Relaxed structures: Ba4Ta2O9

In Ba4Ta2O9, one Ta atom in 4 was replaced by Na, Ir or Bi. All runs used one cell of 30 atoms, in which the atoms and the lattice relaxed.

Ir substituting for Ta in Ba4Ta2O9 (P63/m), 1 in 4, spin-polarized, relaxed in r2SCAN (VASP):
30
Lattice="6.0738 0 0 -3.0369 5.2601 0 0 0 16.4578" pbc="T T T"
O 4.251 0.573 1.782
O 1.408 1.292 1.782
O 3.452 3.395 1.782
Ba 0 3.507 2.226
Ta 3.037 1.753 2.635
Ba 0 0 4.144
O 2.747 0.234 4.132
O 4.498 2.262 4.132
O 1.866 2.764 4.132
Ta 3.037 1.753 5.621
Ba 0 3.507 6.116
O 4.258 0.581 6.475
O 1.411 1.282 6.475
O 3.442 3.397 6.475
Ba 0 0 8.267
O -0.315 1.894 10.005
O 1.554 4.04 10.005
O -1.239 4.586 10.005
Ba 3.037 1.753 10.312
Ir 0 3.507 11.003
Ba 0 0 12.264
O 1.239 2.474 12.307
O -1.514 2.949 12.307
O 0.274 5.096 12.307
Ta 0 3.507 13.782
Ba 3.037 1.753 14.242
O -0.396 1.871 14.642
O 1.615 3.981 14.642
O -1.218 4.668 14.642
Ba 0 0 16.454

Ir substituting for Ta in Ba4Ta2O9 (P63/m), 1 in 4, spin-polarized, relaxed in PBEsol (VASP):
30
Lattice="6.0205 0 0 -3.0103 5.2139 0 0 0 16.3881" pbc="T T T"
O 4.215 0.545 1.778
O 1.375 1.292 1.778
O 3.441 3.378 1.778
Ba 0 3.476 2.239
Ta 3.01 1.738 2.627
Ba 0 0 4.13
O 2.709 0.222 4.117
O 4.473 2.235 4.117
O 1.848 2.756 4.117
Ta 3.01 1.738 5.599
Ba 0 3.476 6.065
O 4.222 0.552 6.448
O 1.377 1.281 6.448
O 3.432 3.381 6.448
Ba 0 0 8.238
O -0.32 1.869 9.962
O 1.552 4.002 9.962
O -1.232 4.557 9.962
Ba 3.01 1.738 10.279
Ir 0 3.476 10.962
Ba 0 0 12.21
O 1.231 2.438 12.251
O -1.515 2.929 12.251
O 0.283 5.062 12.251
Ta 0 3.476 13.722
Ba 3.01 1.738 14.152
O -0.414 1.843 14.579
O 1.622 3.934 14.579
O -1.207 4.651 14.579
Ba 0 0 16.385

Bi substituting for Ta in Ba4Ta2O9 (P63/m), 1 in 4, relaxed in r2SCAN (VASP):
30
Lattice="6.1357 0 0 -3.0679 5.3137 0 0 0 16.6079" pbc="T T T"
Ba 0 0 0.028
O 4.266 0.565 1.781
O 1.424 1.337 1.781
O 3.514 3.412 1.781
Ba 0 3.542 2.208
Ta 3.068 1.771 2.629
Ba 0 0 4.136
O 2.746 0.253 4.122
O 4.543 2.252 4.122
O 1.914 2.809 4.122
Ta 3.068 1.771 5.621
Ba 0 3.542 6.041
O 4.268 0.564 6.461
O 1.423 1.335 6.461
O 3.513 3.414 6.461
Ba 0 0 8.246
O -0.459 1.781 10.07
O 1.755 4.026 10.07
O -1.296 4.821 10.07
Ba 3.068 1.771 10.484
Bi 0 3.542 10.993
Ba 0 0 12.418
O 1.188 2.492 12.536
O -1.503 3.039 12.536
O 0.316 5.096 12.536
Ta 0 3.542 14.047
Ba 3.068 1.771 14.428
O -0.447 1.908 14.876
O 1.639 3.972 14.876
O -1.192 4.747 14.876

Bi substituting for Ta in Ba4Ta2O9 (P63/m), 1 in 4, relaxed in PBEsol (VASP):
30
Lattice="6.0867 0 0 -3.0433 5.2712 0 0 0 16.5349" pbc="T T T"
Ba 0 0 0.027
O 4.231 0.536 1.774
O 1.392 1.339 1.774
O 3.507 3.396 1.774
Ba 0 3.514 2.219
Ta 3.043 1.757 2.617
Ba 0 0 4.116
O 2.708 0.244 4.103
O 4.522 2.224 4.103
O 1.9 2.804 4.103
Ta 3.043 1.757 5.594
Ba 0 3.514 5.987
O 4.232 0.535 6.43
O 1.391 1.338 6.43
O 3.507 3.398 6.43
Ba 0 0 8.204
O -0.473 1.746 10.025
O 1.768 3.988 10.025
O -1.294 4.808 10.025
Ba 3.043 1.757 10.469
Bi 0 3.514 10.937
Ba 0 0 12.36
O 1.18 2.456 12.485
O -1.507 3.021 12.485
O 0.326 5.065 12.485
Ta 0 3.514 13.986
Ba 3.043 1.757 14.343
O -0.467 1.883 14.814
O 1.646 3.925 14.814
O -1.179 4.734 14.814
